Trigonal CsNb2VO8 from first principles

The starting structure is that of RbFeMo2O8 (P-3), with Fe replaced by V, Rb replaced by Cs, and Mo replaced by Nb.

VASP relaxed the atoms and the lattice in PBE+U, with PBE PAW potentials (O, V_pv, Nb_pv, Cs_sv), a 520 eV cutoff, Gaussian smearing of 0.05 eV, U = 3.25 eV on V d and 5×5×3 k-points along the computed cell's own vectors. r2SCAN was run once at that geometry, with no U, from the same starting spins. The spins are collinear and spin–orbit coupling is left out, so no moment has an orbital part. An atom's moment is the part within a sphere round it, so the atoms' moments needn't add up to the cell's.

Computing times, on virtual CPUs of a shared server
Method | k-points | Work | Runs | Total CPU time
PBE+U (VASP) | 5×5×3 | 1 cell of 12 atoms, relaxed | 10 | 4.6 h
r2SCAN (VASP) | 5×5×3 | 1 cell of 12 atoms, fixed geometry | 1 | 22 min
A total includes any relaxation, mostly from another method's geometry, and further runs for band edges, spin states, other properties or references, whose cells and meshes can differ.

A machine-learned potential finds that the relaxed structure, once disturbed, distorts and gains about 9 meV per atom or more. The PBE+U formation energy is against the pure elements, each relaxed by the same method but with no U on V. It includes the fitted corrections of Wang et al. (2021) that the Materials Project uses: −0.687 eV for each O and −1.700 eV for each V. In a test on known compounds, such values lay typically 0.05 eV per atom from measured enthalpies, and over 0.18 in one case of ten. It doesn't show whether the crystal is stable against other compounds.

The crystal is trigonal, P-3 (No. 147), with a = 5.716 Å, c = 8.509 Å. These and the sites are of the conventional cell, and the computed one has 12 atoms.

Element | Site | Position | Spin moment in PBE+U (μB) | Spin moment in r2SCAN (μB)
O | 2d | 1/3, 2/3, 0.4039 | 0.00 | 0.00
O | 6g | 0.2069, 0.3036, 0.1292 | 0.00 | 0.00
V | 1a | 0, 0, 0 | 0.00 | 0.00
Nb | 2d | 1/3, 2/3, 0.1942 | 0.00 | 0.00
Cs | 1b | 0, 0, 1/2 | 0.00 | 0.00

Property | Method and value
Net spin moment of the 12-atom cell | PBE+U gives 0.00 μB, r2SCAN gives 0.00 μB
Formation energy | PBE+U gives −2.676 eV/atom
Volume | PBE+U gives 20.06 Å³ per atom

In PBE+U the state given has no atom with a moment of 0.1 μB or more, and a gap at the computed k-points. Its spins started with sizes of 3 μB on V and 0.6 μB on Nb. The crystal was first relaxed from a start with parallel spins, and two other patterns of signs were then tried at that geometry. Both ended with much the same moments as the first. An order that wasn't tried may lie lower. The relaxation kept the symmetry of the atoms and their starting spins. Any distortions of under 0.02 Å were then averaged out.